Relaxed structures: Bi2Sb2Se3Te3

One point defect at a time was put into a sheet of Bi2Sb2Se3Te3: Se vacancy (site 2 of 3); Se-on-Sb antisite (3-fold site). The perfect cell has 20 atoms. Its lattice was held, and the atoms relaxed.

A neutral Se vacancy (site 2 of 3) in a sheet of Bi2Sb2Se3Te3, 20-atom cell, relaxed in PBEsol (GPAW):
19
Lattice="-8.3277 0 0 4.1638 -7.2204 0 0 0 20.4077" pbc="T T F"
Te -4.194 -2.436 6.493
Te 0.03 -2.436 6.493
Se -2.082 -5.975 6.768
Se 2.082 -5.951 6.792
Sb -4.15 -4.815 8.187
Sb -0.014 -4.815 8.187
Bi -2.082 -1.206 8.284
Bi -6.246 -1.176 8.357
Te 2.082 -3.681 10.262
Te -4.179 -7.148 10.352
Te 0.015 -7.148 10.352
Te -2.082 -3.657 10.375
Bi -4.233 -2.372 12.282
Bi 0.069 -2.372 12.282
Sb -2.082 -6.14 12.395
Sb 2.082 -6.042 12.494
Se -4.128 -4.883 13.811
Se -0.036 -4.883 13.811
Se -2.082 -1.164 13.823

A neutral Se-on-Sb antisite (3-fold site) in a sheet of Bi2Sb2Se3Te3, 20-atom cell, relaxed in PBEsol (GPAW):
20
Lattice="-8.3277 0 0 4.1638 -7.2204 0 0 0 20.4077" pbc="T T F"
Te -0.087 -2.541 6.482
Te -4.25 -2.439 6.525
Se -2.173 -6.005 6.779
Se 2.091 -5.928 6.787
Sb -0.024 -4.853 8.224
Sb -4.144 -4.805 8.168
Bi -2.12 -1.183 8.315
Bi -6.359 -1.223 8.385
Te -2.098 -3.653 10.27
Te 2.004 -3.741 10.333
Te -4.272 -0.025 10.274
Te 4.054 -7.115 10.439
Bi 0.037 -2.324 12.224
Bi -4.153 -2.45 12.328
Sb -2.093 -5.997 12.449
Se 1.85 -6.129 12.547
Se 0.097 -5.044 13.78
Se -6.298 -1.125 13.848
Se -2.189 -0.96 13.783
Se -3.488 -4.527 14.091
